Relaxed structures: TiNiSi

Biaxial strain was applied to TiNiSi in the (001) plane. Positive strain is tensile. The atoms and the rest of the lattice relaxed, so that the only stress is the imposed one.

TiNiSi (Pnma), -2% biaxial strain in the (001) plane, relaxed in PBE (VASP):
{"group": "Pnma", "cell": {"a": 6.036, "b": 3.59, "c": 7.131}, "sites": [["Ni", "4c", 0.1424, 0.25, 0.5617], ["Si", "4c", 0.2349, 0.75, 0.377], ["Ti", "4c", 0.0269, 0.25, 0.1792]]}

TiNiSi (Pnma), -1% biaxial strain in the (001) plane, relaxed in PBE (VASP):
{"group": "Pnma", "cell": {"a": 6.097, "b": 3.627, "c": 7.079}, "sites": [["Ni", "4c", 0.1417, 0.25, 0.561], ["Si", "4c", 0.2346, 0.75, 0.3774], ["Ti", "4c", 0.025, 0.25, 0.1801]]}

TiNiSi (Pnma), +1% biaxial strain in the (001) plane, relaxed in PBE (VASP):
{"group": "Pnma", "cell": {"a": 6.22, "b": 3.7, "c": 6.982}, "sites": [["Ni", "4c", 0.1403, 0.25, 0.5595], ["Si", "4c", 0.234, 0.75, 0.3785], ["Ti", "4c", 0.0211, 0.25, 0.182]]}

TiNiSi (Pnma), +2% biaxial strain in the (001) plane, relaxed in PBE (VASP):
{"group": "Pnma", "cell": {"a": 6.282, "b": 3.737, "c": 6.937}, "sites": [["Ni", "4c", 0.1398, 0.25, 0.5591], ["Si", "4c", 0.2336, 0.75, 0.3794], ["Ti", "4c", 0.0189, 0.25, 0.1831]]}

TiNiSi (Pnma), +2% biaxial strain in the (001) plane, other dimensions held, relaxed in PBE (VASP):
{"group": "Pnma", "cell": {"a": 6.282, "b": 3.737, "c": 7.03}, "sites": [["Ni", "4c", 0.1399, 0.25, 0.5595], ["Si", "4c", 0.2339, 0.75, 0.379], ["Ti", "4c", 0.0205, 0.25, 0.1826]]}
